Relaxed structures: GaAl5As6

In GaAl5As6, one Ga atom in 4 was replaced by Si or Ge. All runs used one cell of 48 atoms, in which the atoms and the lattice relaxed.

Si substituting for Ga in GaAl5As6 (P-4m2), 1 in 4, relaxed in r2SCAN:
{"group": "I-4m2", "cell": {"a": 8.052, "c": 33.783}, "sites": [["Al", "4e", 0, 0, 0.1668], ["Al", "4e", 0, 0, 0.3344], ["Al", "4f", 0, 0.5, 0.1663], ["Al", "4f", 0, 0.5, 0.6667], ["Al", "8h", 0.2499, 0.2501, 0.25], ["Al", "16j", 0.2475, 0.2501, 0.9172], ["As", "8i", 0, 0.2457, 0.0401], ["As", "8i", 0, 0.2489, 0.7081], ["As", "8i", 0, 0.2498, 0.875], ["As", "8i", 0, 0.2498, 0.5417], ["As", "8i", 0, 0.2505, 0.2082], ["As", "8i", 0, 0.2522, 0.3762], ["Ga", "2b", 0, 0, 0.5], ["Ga", "4f", 0, 0.5, 0.5006], ["Si", "2a", 0, 0, 0]]}

Si substituting for Ga in GaAl5As6 (P-4m2), 1 in 4, relaxed in PBEsol:
{"group": "I-4m2", "cell": {"a": 8.048, "c": 33.737}, "sites": [["Al", "4e", 0, 0, 0.1668], ["Al", "4e", 0, 0, 0.3346], ["Al", "4f", 0, 0.5, 0.1663], ["Al", "4f", 0, 0.5, 0.6668], ["Al", "8h", 0.2499, 0.2501, 0.25], ["Al", "16j", 0.2473, 0.2501, 0.9172], ["As", "8i", 0, 0.2458, 0.0401], ["As", "8i", 0, 0.2486, 0.708], ["As", "8i", 0, 0.2496, 0.5417], ["As", "8i", 0, 0.2498, 0.875], ["As", "8i", 0, 0.2506, 0.2082], ["As", "8i", 0, 0.2524, 0.3763], ["Ga", "2b", 0, 0, 0.5], ["Ga", "4f", 0, 0.5, 0.5007], ["Si", "2a", 0, 0, 0]]}

Ge substituting for Ga in GaAl5As6 (P-4m2), 1 in 4, spin-polarized, relaxed in r2SCAN:
{"group": "I-4m2", "cell": {"a": 8.055, "c": 34.002}, "sites": [["Al", "4e", 0, 0, 0.1667], ["Al", "4e", 0, 0, 0.3327], ["Al", "4f", 0, 0.5, 0.1668], ["Al", "4f", 0, 0.5, 0.6665], ["Al", "8h", 0.2497, 0.2503, 0.75], ["Al", "16j", 0.2486, 0.2495, 0.4165], ["As", "8i", 0, 0.249, 0.3745], ["As", "8i", 0, 0.2493, 0.5419], ["As", "8i", 0, 0.2495, 0.8752], ["As", "8i", 0, 0.2498, 0.2084], ["As", "8i", 0, 0.2508, 0.7084], ["As", "8i", 0, 0.2576, 0.0423], ["Ga", "2b", 0, 0, 0.5], ["Ga", "4f", 0, 0.5, 0.5008], ["Ge", "2a", 0, 0, 0]]}

Ge substituting for Ga in GaAl5As6 (P-4m2), 1 in 4, spin-polarized, relaxed in PBEsol:
{"group": "I-4m2", "cell": {"a": 8.05, "c": 33.924}, "sites": [["Al", "4e", 0, 0, 0.1667], ["Al", "4e", 0, 0, 0.333], ["Al", "4f", 0, 0.5, 0.1667], ["Al", "4f", 0, 0.5, 0.6665], ["Al", "8h", 0.2497, 0.2503, 0.75], ["Al", "16j", 0.2492, 0.2494, 0.4165], ["As", "8i", 0, 0.2491, 0.5418], ["As", "8i", 0, 0.2495, 0.8752], ["As", "8i", 0, 0.2496, 0.3748], ["As", "8i", 0, 0.25, 0.2084], ["As", "8i", 0, 0.2505, 0.7083], ["As", "8i", 0, 0.2565, 0.042], ["Ga", "2b", 0, 0, 0.5], ["Ga", "4f", 0, 0.5, 0.5009], ["Ge", "2a", 0, 0, 0]]}
